Computed properties of Pb2SrHfO6 (Fm-3m)

This crystal was modelled from Ba2SrIrO6 (Fm-3m) by replacing Ba by Pb, then replacing Ir by Hf.

How was it computed?
PBEsol: plane-wave DFT (VASP), gave the structure
SevenNet-l3i5: machine-learned potential, relaxed for itself

Computing times, on virtual CPUs of a shared server
Method | k-points | One run
PBEsol (VASP) | 6×6×6 | 2 min on 1 CPU
r2SCAN (VASP) | 6×6×6 | 4.5 min on 1 CPU
SevenNet-l3i5 | n/a | under 1 s on 1 CPU
One run is the wall time to compute the 10-atom cell from scratch, at fixed geometry with those k-points, plus any analysis of its bands, orbitals and charges, which differs between methods.

A machine-learned potential finds that this structure, once disturbed, distorts and gains at least 414 meV per atom. The density of states is a broadened average over interpolated bands, and can be 20% or more from the value at the Fermi level itself.

Where are the atoms?
data_Pb2SrHfO6
_symmetry_space_group_name_H-M 'Fm-3m'
_symmetry_Int_Tables_number 225
_cell_length_a 8.648
_cell_length_b 8.648
_cell_length_c 8.648
_cell_angle_alpha 90
_cell_angle_beta 90
_cell_angle_gamma 90
loop_
_atom_site_label
_atom_site_fract_x
_atom_site_fract_y
_atom_site_fract_z
O1 0 0 0.2659
Sr1 0 0 0
Pb1 0.25 0.25 0.25
Hf1 0 0 0.5

What does the calculation predict?
Formation energy (eV/atom): PBEsol gives −1.690, SevenNet-l3i5 gives −1.673
Volume per atom (Å³): PBEsol gives 16.17, SevenNet-l3i5 gives 17.09
Density of states at E_F (states/eV per atom): PBEsol gives 1.26

It has no band gap in PBEsol, and the states at the Fermi level are mainly O p.

What is known of its stability?
At 0 K, SevenNet-l3i5 finds it unstable, with imaginary vibration at the zone centre (down to 214i cm⁻¹).